Computed properties of Hg2SeS (P1)

This crystal was built from HgSe (P3221) by replacing 50% of the Se by S in an ordered pattern.

Method
The geometry is from r2SCAN+D3(BJ) (our DFT code, 500 eV cutoff). Single-point runs followed with G0W0@r2SCAN (VASP).

Computing times, on virtual CPUs of a shared AMD EPYC server
Method | k-points | One run
r2SCAN+D3(BJ) (our DFT code) | 5×5×5 | 3.9 min on 2 CPUs
r2SCAN+D3(BJ) (VASP) | 5×5×5 | not given
r2SCAN (VASP) | 5×5×5 | not given
SCAN+rVV10 (VASP) | 5×5×5 | not given
HSE06+D3(BJ) (VASP) | 3×3×3 | not given
DD-RSH-CAM (VASP) | 3×3×3 | not given
G0W0@r2SCAN (VASP) | 3×3×3 | not given
evGW0@PBEsol (VASP) | 2×2×2 | not given
One run is the wall time to compute the 12-atom cell from scratch, at fixed geometry with those k-points, plus any analysis of its bands, orbitals and charges, which differs between methods. One run of DD-RSH-CAM (VASP) leaves out the run for its permittivity.

The G0W0@r2SCAN gap is rough, as its basis and k-mesh aren't fully converged. Spin-orbit coupling is left out of the properties listed below, though the crystal holds Hg. The formation energy's elemental references include the S8 molecule.

Structure
The crystal is triclinic (P1). Its primitive cell in extended XYZ format, in Å:
12
Lattice="-4.2602 0.0052 -0.0025 -0.0091 7.3752 -0.0054 2.1288 -3.6831 -9.671" pbc="T T T"
S 0.046 3.629 -8.113
S -3.247 5.591 -1.651
S -3.208 1.829 -4.785
Se -2.168 0.07 -8.016
Se -1.041 1.814 -1.589
Se -1.069 -1.837 -4.893
Hg -0.906 3.702 -3.218
Hg -3.079 0.002 -3.235
Hg -2.762 4.667 -6.524
Hg -0.589 1.115 -6.378
Hg -0.632 -1.033 -9.649
Hg -0.582 6.331 -0.029

Stability
At 0 K, r2SCAN+D3(BJ) finds no imaginary vibration at the zone centre. Its r2SCAN+D3(BJ) energy of mixing from HgSe and HgS in the P3221 structure is +6 meV/atom.

Properties
Band gap (eV): r2SCAN+D3(BJ) gives 1.42, G0W0@r2SCAN gives 2.05
Formation energy (eV/atom): r2SCAN+D3(BJ) gives −0.275
Volume per atom (Å³): r2SCAN+D3(BJ) gives 25.33
Harmonic-mean electron mass (m_e): r2SCAN+D3(BJ) gives 0.604

In r2SCAN+D3(BJ) the gap is nearly direct in this ordered cell; the valence edge is mainly Se p and S p. The self-consistent evGW0@PBEsol in the program VASP gives a band gap of 1.87 eV. Local-orbital LDA in the program CP2K disagrees on the harmonic-mean electron mass, giving 1.005 m_e. SCAN+rVV10 in the program VASP disagrees on the harmonic-mean electron mass, giving 0.789 m_e.

Experiment
A sample of this composition has been made, with a cell that fits F-43m (Voronin et al., 2001).